Relaxed structures: SO2

Hydrostatic pressure was applied to SO2. The atoms and the lattice relaxed at each pressure.

SO2 (P1), relaxed in HSE06+D3 (VASP) (doubtful: two programs disagree under rVV10):
6
Lattice="4.0668 0.0666 -0.0049 -1.8938 4.7282 -0.0236 -0.8234 -0.379 6.1244" pbc="T T T"
S 2.177 4.748 -0.022
O 1.243 4.366 0.985
S -0.126 2.545 2.925
O 1.009 1.693 2.956
O -0.24 3.535 3.942
O -0.82 0.94 5.739

SO2 (P1), relaxed in rVV10 (our DFT code) (doubtful: two programs disagree under rVV10):
6
Lattice="3.8586 0.1268 -0.0768 -1.7245 4.5932 -0.0096 -0.8902 -0.4107 5.9206" pbc="T T T"
O 1.219 4.289 0.973
S -0.159 2.464 2.744
O 1.01 1.593 2.842
O -0.335 3.47 3.795
O -0.837 0.932 5.533
S -2.58 4.116 5.908

SO2 (P1), relaxed in r2SCAN+D3(BJ) (our DFT code) (doubtful: two programs disagree under rVV10):
6
Lattice="3.9637 0.0808 -0.0993 -1.827 4.6228 -0.0041 -0.9459 -0.4075 5.842" pbc="T T T"
S 2.166 4.605 -0.077
O 1.187 4.342 0.956
S -0.222 2.466 2.699
O 0.954 1.644 2.808
O -0.434 3.463 3.72
O -0.806 0.86 5.428

SO2 (P1), relaxed in r2SCAN+D3(BJ)-ATM (our DFT code):
6
Lattice="3.9777 0.076 -0.0966 -1.8393 4.6354 -0.005 -0.9442 -0.4068 5.8595" pbc="T T T"
S 2.166 4.614 -0.076
O 1.187 4.348 0.955
S -0.223 2.471 2.711
O 0.953 1.65 2.819
O -0.433 3.472 3.729
O -0.804 0.863 5.448

SO2 (P1), at 0.5 GPa, relaxed in HSE06+D3 (VASP):
6
Lattice="3.9541 0.1013 -0.0321 -1.7977 4.5854 -0.0246 -0.8425 -0.3944 6.0169" pbc="T T T"
S 2.168 4.623 -0.048
O 1.229 4.273 0.969
S -0.128 2.471 2.838
O 1.007 1.62 2.883
O -0.264 3.442 3.87
O -0.802 0.905 5.63

SO2 (P1), at 0.5 GPa, relaxed in rVV10 (our DFT code):
6
Lattice="3.8011 0.1362 -0.0937 -1.6852 4.5213 -0.0065 -0.9047 -0.4136 5.8371" pbc="T T T"
O 1.201 4.237 0.963
S -0.167 2.42 2.686
O 1.007 1.559 2.803
O -0.365 3.425 3.736
O -0.829 0.918 5.448
S -2.554 4.03 5.824

SO2 (P1), at 0.5 GPa, relaxed in r2SCAN+D3(BJ) (our DFT code):
6
Lattice="3.8825 0.0977 -0.115 -1.7674 4.5308 -0.0017 -0.9547 -0.4106 5.7587" pbc="T T T"
S 2.145 4.519 -0.098
O 1.171 4.271 0.946
S -0.221 2.418 2.639
O 0.955 1.599 2.77
O -0.454 3.409 3.664
O -0.798 0.847 5.346

SO2 (P1), at 0.5 GPa, relaxed in r2SCAN+D3(BJ)-ATM (our DFT code):
6
Lattice="3.894 0.0943 -0.1125 -1.7768 4.5435 -0.0018 -0.953 -0.4093 5.7717" pbc="T T T"
S 2.147 4.53 -0.094
O 1.172 4.28 0.947
S -0.222 2.424 2.649
O 0.953 1.604 2.777
O -0.451 3.417 3.673
O -0.797 0.85 5.359

SO2 (P1), at 1 GPa, relaxed in HSE06+D3 (VASP):
6
Lattice="3.8831 0.1205 -0.066 -1.741 4.528 -0.0093 -0.8812 -0.3964 5.8882" pbc="T T T"
S 2.155 4.573 -0.071
O 1.216 4.246 0.954
O 1.008 1.606 2.834
S -0.141 2.436 2.752
O -0.32 3.41 3.776
O -0.815 0.892 5.499

SO2 (P1), at 1 GPa, relaxed in rVV10 (our DFT code):
6
Lattice="3.7561 0.1405 -0.105 -1.6584 4.4713 -0.0042 -0.9129 -0.4147 5.7693" pbc="T T T"
O 1.184 4.198 0.957
S -0.173 2.39 2.64
O 1.003 1.534 2.773
O -0.385 3.394 3.688
O -0.824 0.91 5.379
S -2.534 3.972 5.755

SO2 (P1), at 1 GPa, relaxed in r2SCAN+D3(BJ) (our DFT code):
6
Lattice="3.8257 0.1048 -0.1261 -1.7315 4.4721 0 -0.9607 -0.4123 5.6903" pbc="T T T"
S 2.125 4.461 -0.112
O 1.154 4.221 0.937
S -0.224 2.385 2.593
O 0.952 1.569 2.739
O -0.47 3.373 3.617
O -0.794 0.84 5.278

SO2 (P1), at 1 GPa, relaxed in r2SCAN+D3(BJ)-ATM (our DFT code):
6
Lattice="3.8355 0.104 -0.124 -1.7372 4.4832 0.0001 -0.9596 -0.4115 5.6986" pbc="T T T"
S 2.129 4.473 -0.11
O 1.159 4.23 0.939
S -0.223 2.39 2.6
O 0.953 1.575 2.744
O -0.467 3.381 3.622
O -0.797 0.843 5.286

SO2 (P1), at 2 GPa, relaxed in HSE06+D3 (VASP) (doubtful: two programs disagree under rVV10):
6
Lattice="3.7809 0.1259 -0.0934 -1.6859 4.4369 -0.0049 -0.9019 -0.4018 5.7417" pbc="T T T"
S 2.115 4.475 -0.097
O 1.176 4.168 0.937
S -0.163 2.382 2.649
O 0.987 1.557 2.76
O -0.368 3.351 3.672
O -0.809 0.874 5.355

SO2 (P1), at 2 GPa, relaxed in rVV10 (our DFT code) (doubtful: two programs disagree under rVV10):
6
Lattice="3.6892 0.1399 -0.1225 -1.6268 4.3958 -0.0025 -0.9255 -0.4169 5.6686" pbc="T T T"
O 1.149 4.136 0.945
S -0.19 2.343 2.57
O 0.989 1.496 2.727
O -0.423 3.344 3.618
O -0.81 0.893 5.276
S 1.176 4.02 5.529

SO2 (P1), at 2 GPa, relaxed in r2SCAN+D3(BJ) (our DFT code) (doubtful: two programs disagree under rVV10):
6
Lattice="3.7447 0.1058 -0.1415 -1.6915 4.3896 0.0022 -0.9677 -0.4124 5.5834" pbc="T T T"
S 2.084 4.367 -0.132
O 1.117 4.147 0.925
S -0.235 2.337 2.521
O 0.94 1.527 2.69
O -0.5 3.322 3.545
O -0.782 0.827 5.173

SO2 (P1), at 2 GPa, relaxed in r2SCAN+D3(BJ)-ATM (our DFT code):
6
Lattice="3.7517 0.108 -0.1402 -1.6924 4.4001 0.0022 -0.9674 -0.413 5.5913" pbc="T T T"
S 2.091 4.383 -0.132
O 1.125 4.154 0.926
S -0.233 2.342 2.528
O 0.943 1.532 2.695
O -0.495 3.33 3.549
O -0.788 0.832 5.182

SO2 (P1), at 2 GPa, relaxed in LDA (SIESTA):
6
Lattice="3.4564 0.0526 -0.1514 -1.6203 4.23 -0.0058 -0.9162 -0.4035 5.2763" pbc="T T T"
O 0.876 3.931 0.928
S -0.267 2.251 2.298
O 0.904 1.399 2.517
O -0.53 3.233 3.38
O -0.716 0.831 4.888
S 0.943 3.703 5.091
